Relaxed structures: Ba3Pd2Ga2

Films of Ba3Pd2Ga2 were cut with (010) or (100) faces. Each has the bulk's composition, and bare surfaces. Indices refer to the conventional cell of the ordered crystal (Immm). The in-plane lattice was held at the bulk's, and all atoms relaxed.

Ba3Pd2Ga2 (Immm), relaxed in PBEsol:
{"group": "Immm", "cell": {"a": 4.346, "b": 4.876, "c": 19.015}, "sites": [["Ba", "2a", 0, 0, 0], ["Ba", "4j", 0, 0.5, 0.3144], ["Ga", "4i", 0, 0, 0.4326], ["Pd", "4j", 0, 0.5, 0.1362]]}

The (010) surface of Ba3Pd2Ga2 (Immm), 9.8 Å film, relaxed in r2SCAN:
28
Lattice="19.0195 0 0 0 4.4542 0 0 0 20.3137" pbc="T T F"
Ba 9.51 2.227 6.106
Ba 5.18 0 6.337
Ba 13.839 0 6.337
Ga 1.297 2.227 6.794
Ga 17.722 2.227 6.794
Pd 2.287 0 7.33
Pd 16.732 0 7.33
Ga 8.092 0 8.172
Ga 10.928 0 8.172
Pd 6.842 2.227 8.22
Pd 12.178 2.227 8.22
Ba 3.423 2.227 9.412
Ba 15.596 2.227 9.412
Ba 0 0 9.619
Ba 9.51 2.227 10.695
Ba 6.087 0 10.902
Ba 12.933 0 10.902
Pd 2.668 0 12.094
Pd 16.352 0 12.094
Ga 1.418 2.227 12.141
Ga 17.602 2.227 12.141
Pd 7.223 2.227 12.984
Pd 11.797 2.227 12.984
Ga 8.212 0 13.52
Ga 10.807 0 13.52
Ba 4.329 2.227 13.977
Ba 14.69 2.227 13.977
Ba 0 0 14.208

The (010) surface of Ba3Pd2Ga2 (Immm), 9.8 Å film, relaxed in PBEsol:
28
Lattice="19.0152 0 0 0 4.3463 0 0 0 20.3137" pbc="T T F"
Ba 9.508 2.173 6.245
Ba 5.283 0 6.445
Ba 13.732 0 6.445
Ga 1.307 2.173 6.845
Ga 17.708 2.173 6.845
Pd 2.393 0 7.333
Pd 16.622 0 7.333
Ga 8.139 0 8.305
Ga 10.877 0 8.305
Pd 6.831 2.173 8.314
Pd 12.184 2.173 8.314
Ba 3.44 2.173 9.417
Ba 15.575 2.173 9.417
Ba 0 0 9.485
Ba 9.508 2.173 10.829
Ba 6.067 0 10.897
Ba 12.948 0 10.897
Pd 2.677 0 12
Pd 16.339 0 12
Ga 1.369 2.173 12.009
Ga 17.646 2.173 12.009
Pd 7.115 2.173 12.981
Pd 11.901 2.173 12.981
Ga 8.201 0 13.469
Ga 10.815 0 13.469
Ba 4.224 2.173 13.869
Ba 14.791 2.173 13.869
Ba 0 0 14.069

The (100) surface of Ba3Pd2Ga2 (Immm), 8.7 Å film, relaxed in r2SCAN:
28
Lattice="19.0195 0 0 0 4.9997 0 0 0 19.5194" pbc="T T F"
Ba 3.815 0 6.155
Ba 15.205 0 6.155
Ga 1.277 2.5 6.237
Ga 17.742 2.5 6.237
Ba 9.51 2.5 6.695
Pd 7.056 0 7.023
Pd 11.963 0 7.023
Ba 0 0 8.226
Pd 2.698 2.5 8.243
Pd 16.322 2.5 8.243
Ba 6.027 2.5 8.819
Ba 12.992 2.5 8.819
Ga 8.25 0 9.164
Ga 10.77 0 9.164
Ga 1.26 2.5 10.356
Ga 17.76 2.5 10.356
Ba 3.482 0 10.7
Ba 15.537 0 10.7
Pd 6.812 0 11.276
Pd 12.208 0 11.276
Ba 9.51 2.5 11.293
Pd 2.453 2.5 12.496
Pd 16.566 2.5 12.496
Ba 0 0 12.825
Ga 8.232 0 13.283
Ga 10.787 0 13.283
Ba 5.695 2.5 13.364
Ba 13.325 2.5 13.364

The (100) surface of Ba3Pd2Ga2 (Immm), 8.7 Å film, relaxed in PBEsol:
28
Lattice="19.0152 0 0 0 4.8758 0 0 0 19.5194" pbc="T T F"
Ba 3.857 0 6.264
Ba 15.158 0 6.264
Ga 1.298 2.438 6.264
Ga 17.718 2.438 6.264
Ba 9.508 2.438 6.803
Pd 7.041 0 7.083
Pd 11.974 0 7.083
Ba 0 0 8.22
Pd 2.739 2.438 8.249
Pd 16.276 2.438 8.249
Ba 6.043 2.438 8.871
Ba 12.972 2.438 8.871
Ga 8.252 0 9.202
Ga 10.763 0 9.202
Ga 1.255 2.438 10.318
Ga 17.76 2.438 10.318
Ba 3.465 0 10.649
Ba 15.551 0 10.649
Pd 6.769 0 11.27
Pd 12.247 0 11.27
Ba 9.508 2.438 11.3
Pd 2.467 2.438 12.437
Pd 16.548 2.438 12.437
Ba 0 0 12.717
Ga 8.21 0 13.256
Ga 10.805 0 13.256
Ba 5.651 2.438 13.256
Ba 13.365 2.438 13.256
